Relaxed structures: BaSrHfTiO6

Biaxial strain was applied to BaSrHfTiO6 in the (110) plane. Positive strain is tensile. The atoms and the rest of the lattice relaxed, so that the only stress is the imposed one.

BaSrHfTiO6 (F-43m), +1.2% biaxial strain in the (110) plane, relaxed in PBE (VASP):
{"group": "Imm2", "cell": {"a": 5.719, "b": 5.836, "c": 8.253}, "sites": [["Ba", "2a", 0, 0, 0.4986], ["Hf", "2b", 0, 0.5, 0.2499], ["O", "2b", 0, 0.5, 0.4999], ["O", "2b", 0, 0.5, 0.9893], ["O", "8e", 0.2453, 0.2573, 0.7441], ["Sr", "2a", 0, 0, 0.0062], ["Ti", "2b", 0, 0.5, 0.7506]]}

BaSrHfTiO6 (F-43m), +2.4% biaxial strain in the (110) plane, relaxed in PBE (VASP):
{"group": "Imm2", "cell": {"a": 5.676, "b": 5.905, "c": 8.351}, "sites": [["Ba", "2a", 0, 0, 0.5011], ["Hf", "2b", 0, 0.5, 0.2541], ["O", "2b", 0, 0.5, 0.4954], ["O", "2b", 0, 0.5, 0.9855], ["O", "8e", 0.2467, 0.2588, 0.7404], ["Sr", "2a", 0, 0, 0.0176], ["Ti", "2b", 0, 0.5, 0.7558]]}

BaSrHfTiO6 (F-43m), +3.6% biaxial strain in the (110) plane, relaxed in PBE (VASP):
{"group": "Imm2", "cell": {"a": 5.638, "b": 5.974, "c": 8.449}, "sites": [["Ba", "2a", 0, 0, 0.4974], ["Hf", "2b", 0, 0.5, 0.7437], ["O", "2b", 0, 0.5, 0.0173], ["O", "2b", 0, 0.5, 0.5078], ["O", "8e", 0.2476, 0.2597, 0.2616], ["Sr", "2a", 0, 0, 0.9747], ["Ti", "2b", 0, 0.5, 0.2414]]}

BaSrHfTiO6 (F-43m), +3.6% biaxial strain in the (110) plane, other dimensions held, relaxed in PBE (VASP):
{"group": "Imm2", "cell": {"a": 5.766, "b": 5.974, "c": 8.449}, "sites": [["Ba", "2a", 0, 0, 0.5045], ["Hf", "2b", 0, 0.5, 0.7531], ["O", "2b", 0, 0.5, 0.0068], ["O", "2b", 0, 0.5, 0.4992], ["O", "8e", 0.2452, 0.2574, 0.2539], ["Sr", "2a", 0, 0, 0.9963], ["Ti", "2b", 0, 0.5, 0.2536]]}
